Orthorhombic Zr2CoNi3Ge3 from first principles

Zr2CoNi3Ge3 was derived from Ti2CoPd3Ge3 (Amm2; itself made from TiPdGe by substitution) by replacing Ti by Zr, then replacing Pd by Ni.

We optimised the atoms and lattice with plane-wave r2SCAN in our DFT code, keeping the symmetry. For comparison we relaxed it with the hybrid HSE06 (our DFT code) and PBEsol (our DFT code).

Computing times, on virtual CPUs of a shared AMD EPYC server
Method | k-points | One run
r2SCAN (our DFT code) | 8×6×6 | 1.8 min on 1 CPU
r2SCAN (VASP) | 8×6×6 | not given
PBEsol (our DFT code) | 8×6×6 | 66 s on 1 CPU
rSCAN (VASP) | 8×6×6 | not given
MGGAC (VASP) | 8×6×6 | not given
HSE06 (our DFT code) | 8×6×6 | 1.9 min on 6 CPUs
HSE12s (our DFT code) | 8×6×6 | 2.9 min on 6 CPUs
One run is the wall time to compute the 9-atom cell from scratch, at fixed geometry with those k-points, plus any analysis of its bands, orbitals and charges, which differs between methods.

The properties listed below are for a state with no moment on Co or Ni. HSE06 tends to make a metal's bands too wide and its moments too large, so a GGA is often nearer to measurement. The density of states is a broadened average over interpolated bands, and can be 20% or more from the value at the Fermi level itself.

The crystal is orthorhombic (Amm2). Its primitive cell in JSON:
{"lattice_angstrom": [[3.9281, 0.0, 0.0], [0.0, 4.9953, 3.2466], [0.0, -4.9953, 3.2466]], "species": ["Zr", "Zr", "Co", "Ge", "Ge", "Ge", "Ni", "Ni", "Ni"], "fractional": [[0.0, 0.5712, 0.9741], [0.0, 0.9741, 0.5712], [0.0, 0.4801, 0.4801], [0.5, 0.6119, 0.3276], [0.0, 0.0917, 0.0917], [0.5, 0.3276, 0.6119], [0.5, 0.7677, 0.7677], [0.5, 0.2196, 0.956], [0.5, 0.956, 0.2196]]}

Method | Formation energy (eV/atom) | Volume per atom (Å³) | Density of states within 0.4 eV of E_F (states/eV per atom)
r2SCAN | −0.553 | 14.16 | 0.63
HSE06 | −0.551 | 14.05 | 0.43
PBEsol | −0.643 | 13.92 | 0.67

It has no band gap in r2SCAN, and the states at the Fermi level are mainly Zr d, Ni d and Co d. It has none in HSE06 or HSE12s either.

At 0 K, the machine-learned potential PET-OMat-S finds a vibration that is very soft or unstable.